Orthorhombic Sc3GaO from first principles

Sc3GaO was modelled from Sc3InO (Pmmm) by replacing In by Ga.

The geometry is from r2SCAN (our DFT code, 500 eV cutoff) under symmetry constraints. Values from PBEsol (our DFT code) follow a separate relaxation.

Computing times, on virtual CPUs of a shared AMD EPYC server
Method | k-points | One run
r2SCAN (our DFT code) | 12×9×6 | 41 s on 1 CPU
PBEsol (our DFT code) | 12×9×6 | 32 s on 1 CPU
MS2 (VASP) | 12×9×6 | not given
r2SCAN-L (VASP) | 12×9×6 | not given
HSE06 (our DFT code) | 10×7×5 | 63 s on 2 CPUs
HISS (our DFT code) | 10×7×5 | 68 s on 2 CPUs
One run is the wall time to compute the 5-atom cell from scratch, at fixed geometry with those k-points, plus any analysis of its bands, orbitals and charges, which differs between methods.

The plasma energy is the unscreened one, from the bands' slopes on the Fermi surface, which was sampled on a fine grid of its own, and not on the k-mesh. It is not the plasmon's energy, which is shifted by transitions between bands. Among metals that have been measured, Drude fits to optical data mostly come within 10% of such values for simple and noble metals. They are up to about 40% lower for transition metals and their compounds, and lower still for strongly correlated ones. The mean over directions is a root mean square. The resistivity is only the part that phonons cause in a perfect, ordered crystal, by the Boltzmann equation with harmonic phonons and no thermal expansion. In tests, half of 74 compounds measured 1.1 to 2 times r2SCAN's value, or 1.2 to 2.1 times PBEsol's, in part from their defects. A quarter measured more, carbides often several times as much, and a few about a third less than was computed. Oxides are less sure: in IrO₂, both functionals give only about a quarter of a clean crystal's value. The mean over directions is the inverse of the mean conductivity, and is near a polycrystal's value.

The crystal is orthorhombic (Pmmm). Its primitive cell in extended XYZ format, in Å:
5
Lattice="3.2966 0 0 0 4.2114 0 0 0 6.0468" pbc="T T T"
O 0 2.106 0
Sc 0 0 0
Sc 1.648 2.106 1.526
Sc 1.648 2.106 4.521
Ga 0 0 3.023

Property | r2SCAN | PBEsol
Formation energy (eV/atom) | −1.569 | −1.520
Volume per atom (Å³) | 16.79 | 16.35
Resistivity from phonons at 300 K (mean over directions), in μΩ cm | n/a | 30.2
Drude plasma energy (mean over directions), in eV | 3.34 | 3.34

It has no band gap in r2SCAN, and the states at the Fermi level are mainly Sc d. It has none in HSE06 or HISS either.

At 0 K, r2SCAN finds an imaginary vibration in a supercell of 600 atoms, which may only come from too few k-points, though PBEsol finds no imaginary vibration in a supercell of 120 atoms.